Crystal record: La3Ga5MnO14 (P321)

The starting structure is that of La3Ga5SnO14 (P321), with Sn replaced by Mn.

Method
VASP relaxed the atoms and the lattice in PBE+U, with PBE PAW potentials (O, Mn_pv, Ga_d, La), a 520 eV cutoff, Gaussian smearing of 0.05 eV, U = 3.9 eV on Mn d and 3×3×5 k-points along the computed cell's own vectors. r2SCAN was run once at that geometry, with no U, from the same starting spins. The spins are collinear and spin–orbit coupling is left out, so no moment has an orbital part. An atom's moment is the part within a sphere round it, so the atoms' moments needn't add up to the cell's. In a test, such moments on V to Ni lay typically 0.2 to 0.4 μB from measured ordered moments.

Computing times, on virtual CPUs of a shared Intel Xeon server
Method | k-points | Work | Runs | Total CPU time
PBE+U (VASP) | 3×3×5 | 1 cell of 23 atoms, relaxed | 2 | 45 min
r2SCAN (VASP) | 3×3×5 | 1 cell of 23 atoms, fixed geometry | 1 | 75 min
A total includes any relaxation, mostly from another method's geometry, and further runs for band edges, spin states, other properties or references, whose cells and meshes can differ.

The PBE+U formation energy is against the pure elements, each relaxed by the same method but with no U on Mn. It includes the fitted corrections of Wang et al. (2021) that the Materials Project uses: −0.687 eV for each O and −1.668 eV for each Mn. In a test on known compounds, such values lay typically 0.05 eV per atom from measured enthalpies, and over 0.18 in one case of ten. It doesn't show whether the crystal is stable against other compounds.

Results
Net spin moment of the 23-atom cell: PBE+U gives 3.00 μB, r2SCAN gives 3.00 μB
Formation energy: PBE+U gives −2.788 eV/atom
Volume: PBE+U gives 13.30 Å³ per atom

In PBE+U the state given has parallel spins, and a gap at the computed k-points. Its spins started with sizes of 5 μB on Mn. The crystal was relaxed from a start with parallel spins. No other order was tried, so the true one is left open. The relaxation kept the symmetry of the atoms and their starting spins. Any distortions of under 0.02 Å were then averaged out.

Structure
The crystal is trigonal, P321 (No. 150), with a = 8.288 Å, c = 5.143 Å. These and the sites are of the conventional cell, and the computed one has 23 atoms.

Element | Site | Position | Spin moment in PBE+U (μB) | Spin moment in r2SCAN (μB)
O | 6g | 0.2135, 0.0760, 0.2309 | −0.03 | 0.00
O | 6g | 0.3104, 0.4561, 0.3020 | 0.00 | 0.00
O | 2d | 2/3, 1/3, 0.1769 | 0.00 | 0.00
Mn | 1a | 0, 0, 0 | 3.14 | 2.91
Ga | 2d | 1/3, 2/3, 0.4688 | 0.00 | 0.00
Ga | 3f | 0, 0.7623, 1/2 | 0.01 | 0.01
La | 3e | 0, 0.4201, 0 | 0.00 | 0.00